Relaxed structures: YSc4N5

One point defect at a time was put into YSc4N5: Sc vacancy (site 2 of 2); Y-on-Sc antisite (site 2 of 2). The perfect cell has 30 atoms. Its lattice was held, and the atoms relaxed.

YSc4N5 (C2/m), relaxed in r2SCAN (VASP):
{"group": "C2/m", "cell": {"a": 10.772, "b": 3.247, "c": 7.967, "beta": 119.48}, "sites": [["N", "2a", 0, 0, 0], ["N", "4i", 0.1042, 0.5, 0.3929], ["N", "4i", 0.2046, 0, 0.8088], ["Sc", "4i", 0.1021, 0.5, 0.9056], ["Sc", "4i", 0.1964, 0, 0.2951], ["Y", "2c", 0, 0, 0.5]]}

A neutral Sc vacancy (site 2 of 2) in YSc4N5 (C2/m), 30-atom cell, spin-polarized, relaxed in r2SCAN (VASP):
29
Lattice="5.386 -4.87 -0.0016 5.386 4.87 -0.0016 -3.9191 0 6.9364" pbc="T T T"
N 0.046 0 0.16
Sc 3.914 -3.27 0.607
Sc 3.91 0 0.624
Sc 3.914 3.27 0.607
N 2.432 -1.622 1.348
N 7.816 0 1.314
N 2.432 1.622 1.348
Sc 6.366 -1.638 2.047
Sc 6.366 1.638 2.047
Sc 0.979 0 2.096
N 4.942 0 2.514
N 4.983 -3.242 2.76
N 4.983 3.242 2.76
Y 3.521 -1.581 3.488
Y 8.751 0 3.483
Y 3.521 1.581 3.488
N 1.962 -3.123 4.142
N 1.962 3.123 4.142
N 1.907 0 4.234
Sc 0.496 -1.651 4.888
Sc 0.496 1.651 4.888
N -0.998 0 5.599
N 4.31 -1.744 5.675
N 4.31 1.744 5.675
Sc 2.883 -3.277 6.275
Sc 2.967 0 6.258
Sc 2.883 3.277 6.275
N 1.443 -1.648 6.917
N 1.443 1.648 6.917

A neutral Sc vacancy (site 2 of 2) in YSc4N5 (C2/m), 30-atom cell, spin-polarized, relaxed in PBEsol (VASP) (doubtful):
29
Lattice="5.3405 -4.8299 -0.0015 5.3405 4.8299 -0.0015 -3.8859 0 6.8784" pbc="T T T"
N 0.043 0 0.165
Sc 3.884 -3.244 0.61
Sc 3.882 0 0.619
Sc 3.884 3.244 0.61
N 2.413 -1.607 1.33
N 7.754 0 1.306
N 2.413 1.607 1.33
Sc 6.321 -1.624 2.045
Sc 6.321 1.624 2.045
Sc 0.972 0 2.076
N 4.903 0 2.472
N 4.946 -3.216 2.74
N 4.946 3.216 2.74
Y 3.489 -1.567 3.461
Y 8.664 0 3.463
Y 3.489 1.567 3.461
N 1.945 -3.09 4.099
N 1.945 3.09 4.099
N 1.889 0 4.203
Sc 0.497 -1.644 4.84
Sc 0.497 1.644 4.84
N -0.996 0 5.55
N 4.269 -1.723 5.636
N 4.269 1.723 5.636
Sc 2.853 -3.248 6.215
Sc 2.938 0 6.209
Sc 2.853 3.248 6.215
N 1.43 -1.636 6.855
N 1.43 1.636 6.855

A neutral Y-on-Sc antisite (site 2 of 2) in YSc4N5 (C2/m), 30-atom cell, relaxed in r2SCAN (VASP):
30
Lattice="5.386 -4.87 -0.0016 5.386 4.87 -0.0016 -3.9191 0 6.9364" pbc="T T T"
N 0.02 0 0.062
Sc 3.916 -3.234 0.674
Sc 3.92 0 0.656
Sc 3.916 3.234 0.674
N 2.435 -1.623 1.328
N 7.818 0 1.325
N 2.435 1.623 1.328
Sc 6.35 -1.632 2.03
Sc 0.961 0 2.043
Sc 6.35 1.632 2.03
N 4.971 -3.244 2.725
N 4.953 0 2.662
N 4.971 3.244 2.725
Y 3.417 -1.625 3.457
Y -1.944 0 3.459
Y 3.417 1.625 3.457
N 1.917 -3.202 4.181
N 1.887 0 4.222
N 1.917 3.202 4.181
Sc 0.509 -1.602 4.887
Y 5.875 0 4.885
Sc 0.509 1.602 4.887
N 4.382 -1.668 5.633
N -0.963 0 5.6
N 4.382 1.668 5.633
Sc 2.952 -3.239 6.285
Sc 2.911 0 6.293
Sc 2.952 3.239 6.285
N 1.464 -1.623 6.933
N 1.464 1.623 6.933

A neutral Y-on-Sc antisite (site 2 of 2) in YSc4N5 (C2/m), 30-atom cell, relaxed in PBEsol (VASP):
30
Lattice="5.3405 -4.8299 -0.0015 5.3405 4.8299 -0.0015 -3.8859 0 6.8784" pbc="T T T"
N 0.02 0 0.062
Sc 3.884 -3.207 0.671
Sc 3.888 0 0.651
Sc 3.884 3.207 0.671
N 2.414 -1.61 1.317
N 7.752 0 1.314
N 2.414 1.61 1.317
Sc 6.302 -1.619 2.012
Sc 0.958 0 2.029
Sc 6.302 1.619 2.012
N 4.913 0 2.638
N 4.93 -3.218 2.703
N 4.93 3.218 2.703
Y 3.391 -1.61 3.427
Y -1.928 0 3.43
Y 3.391 1.61 3.427
N 1.9 -3.175 4.146
N 1.9 3.175 4.146
N 1.871 0 4.187
Sc 0.5 -1.59 4.847
Y 5.821 0 4.845
Sc 0.5 1.59 4.847
N 4.344 -1.656 5.587
N -0.956 0 5.553
N 4.344 1.656 5.587
Sc 2.922 -3.214 6.229
Sc 2.885 0 6.235
Sc 2.922 3.214 6.229
N 1.451 -1.61 6.875
N 1.451 1.61 6.875
